Trigonal Al3InN2As2 from first principles

This crystal was derived from Ga2NP (P3m1; itself made from GaN by substitution) by replacing Ga by Al, then replacing P by As, then replacing 25% of the Al by In in an ordered pattern. Its cell repeats the parent's along one axis only, so it is a superlattice, whose gap and energy can be far from those of a well-mixed alloy.

VASP relaxed the cell in PBE, with PBE PAW potentials (N, Al, As, In_d), a 520 eV cutoff, Gaussian smearing of 0.1 eV. A copy was also relaxed with the machine-learned potential MACE-MPA-0.

Computing times, on virtual CPUs of a shared server
Method | k-points | Work | Runs | Total CPU time
PBE (VASP) | 12×12×3 | 5 cells of 8 atoms, relaxed | 34 | 69 min
LAK (VASP) | 12×12×3 | 5 cells of 8 atoms, fixed geometry | 20 | 2.2 h
MACE-MPA-0 | n/a | 5 cells of 8 atoms, relaxed, some with phonons and elastic constants | 85 | 0.7 min
This crystal was computed as one of a series. A total includes any relaxation, mostly from another method's geometry, and further runs for band edges, spin states, other properties or references, whose cells and meshes can differ.

The density of states is a broadened average over interpolated bands, and can be 20% or more from the value at the Fermi level itself.

Trigonal, P3m1 (No. 156), with a = 3.687 Å, c = 12.165 Å
N 1a (0, 0, 0.1733), 1a (0, 0, 0.6901)
As 1b (1/3, 2/3, 0.4480), 1b (1/3, 2/3, 0.9295)
In 1b (1/3, 2/3, 0.2297)
Al 1b (1/3, 2/3, 0.7264), 1a (0, 0, 0.5346), 1a (0, 0, 0.0184)

At 0 K, MACE-MPA-0 finds no imaginary vibration in a supercell of 32 atoms.

Method | Formation energy (eV/atom) | Volume per atom (Å³) | Bulk modulus (GPa) | Density of states within 0.4 eV of E_F (states/eV per atom)
PBE | −0.350 | 17.90 | n/a | 0.10
MACE-MPA-0 | −0.460 | 17.58 | 90 | n/a

It has no band gap in PBE.